Relaxed structures: NbCuAl

Films of NbCuAl with (100) faces were cut to different thicknesses. Each has the bulk's composition, and bare surfaces. The in-plane lattice was held at the bulk's, and all atoms relaxed.

The (100) surface of NbCuAl (I4mm), 4.3 Å film, relaxed in r2SCAN:
9
Lattice="10.5948 0 0 0 2.8845 0 0 0 15.8689" pbc="T T F"
Cu 1.787 1.442 6.548
Al 8.715 1.442 6.521
Nb 5.309 1.442 6.702
Al 3.239 0 7.934
Cu 7.289 0 7.934
Nb 10.573 0 7.934
Nb 5.309 1.442 9.167
Cu 1.787 1.442 9.321
Al 8.715 1.442 9.348

The (100) surface of NbCuAl (I4mm), 4.3 Å film, relaxed in PBEsol:
9
Lattice="10.5583 0 0 0 2.8689 0 0 0 15.8689" pbc="T T F"
Al 8.692 1.434 6.514
Cu 1.765 1.434 6.554
Nb 5.297 1.434 6.708
Al 3.235 0 7.934
Cu 7.262 0 7.934
Nb 10.537 0 7.934
Nb 5.297 1.434 9.161
Cu 1.765 1.434 9.315
Al 8.692 1.434 9.355

The (100) surface of NbCuAl (I4mm), 5.7 Å film, relaxed in r2SCAN:
12
Lattice="10.5948 0 0 0 2.8845 0 0 0 17.3034" pbc="T T F"
Cu 1.463 1.442 6.575
Nb 5.595 1.442 6.577
Al 8.687 1.442 6.68
Al 3.326 0 7.433
Cu 7.369 0 8.136
Nb 10.474 0 8.171
Nb 5.177 1.442 9.133
Cu 2.072 1.442 9.167
Al 8.624 1.442 9.87
Al 3.389 0 10.623
Nb 0.298 0 10.726
Cu 6.76 0 10.728

The (100) surface of NbCuAl (I4mm), 5.7 Å film, relaxed in PBEsol:
12
Lattice="10.5583 0 0 0 2.8689 0 0 0 17.3034" pbc="T T F"
Cu 1.378 1.434 6.588
Nb 5.641 1.434 6.573
Al 8.666 1.434 6.688
Al 3.325 0 7.334
Cu 7.366 0 8.203
Nb 10.412 0 8.221
Cu 2.087 1.434 9.101
Nb 5.132 1.434 9.082
Al 8.604 1.434 9.969
Al 3.387 0 10.615
Nb 0.362 0 10.731
Cu 6.657 0 10.715

The (100) surface of NbCuAl (I4mm), 7.2 Å film, relaxed in r2SCAN:
15
Lattice="10.5948 0 0 0 2.8845 0 0 0 18.7379" pbc="T T F"
Cu 1.812 1.442 6.526
Al 8.694 1.442 6.554
Nb 5.312 1.442 6.682
Nb 0.003 0 7.894
Al 3.261 0 7.859
Cu 7.22 0 7.922
Cu 1.856 1.442 9.369
Nb 5.287 1.442 9.369
Al 8.699 1.442 9.369
Nb 0.003 0 10.844
Cu 7.22 0 10.816
Al 3.261 0 10.879
Nb 5.312 1.442 12.056
Cu 1.812 1.442 12.212
Al 8.694 1.442 12.184

The (100) surface of NbCuAl (I4mm), 7.2 Å film, relaxed in PBEsol:
15
Lattice="10.5583 0 0 0 2.8689 0 0 0 18.7379" pbc="T T F"
Cu 1.796 1.434 6.511
Al 8.643 1.434 6.557
Nb 5.313 1.434 6.704
Nb 0.014 0 7.878
Al 3.249 0 7.851
Cu 7.187 0 7.982
Cu 1.837 1.434 9.369
Nb 5.258 1.434 9.369
Al 8.714 1.434 9.369
Cu 7.187 0 10.756
Nb 0.014 0 10.86
Al 3.249 0 10.887
Nb 5.313 1.434 12.034
Cu 1.796 1.434 12.227
Al 8.643 1.434 12.181

The (100) surface of NbCuAl (I4mm), 8.6 Å film, relaxed in r2SCAN:
18
Lattice="10.5948 0 0 0 2.8845 0 0 0 20.1723" pbc="T T F"
Cu 1.775 1.442 6.531
Al 8.715 1.442 6.538
Nb 5.32 1.442 6.662
Al 3.252 0 7.839
Nb 0.005 0 7.923
Cu 7.243 0 7.899
Nb 5.307 1.442 9.302
Cu 1.863 1.442 9.406
Al 8.649 1.442 9.384
Al 3.352 0 10.788
Cu 7.16 0 10.766
Nb 0.009 0 10.87
Nb 5.303 1.442 12.25
Cu 1.945 1.442 12.273
Al 8.549 1.442 12.333
Nb 0.022 0 13.51
Al 3.418 0 13.634
Cu 7.073 0 13.641

The (100) surface of NbCuAl (I4mm), 8.6 Å film, relaxed in PBEsol:
18
Lattice="10.5583 0 0 0 2.8689 0 0 0 20.1723" pbc="T T F"
Cu 1.739 1.434 6.547
Al 8.686 1.434 6.547
Nb 5.322 1.434 6.679
Al 3.249 0 7.829
Nb 0 0 7.946
Cu 7.218 0 7.932
Nb 5.294 1.434 9.307
Cu 1.847 1.434 9.402
Al 8.628 1.434 9.404
Al 3.349 0 10.769
Cu 7.126 0 10.77
Nb 0.015 0 10.866
Cu 1.939 1.434 12.24
Nb 5.279 1.434 12.226
Al 8.528 1.434 12.343
Nb 0.043 0 13.494
Al 3.407 0 13.625
Cu 7.018 0 13.625
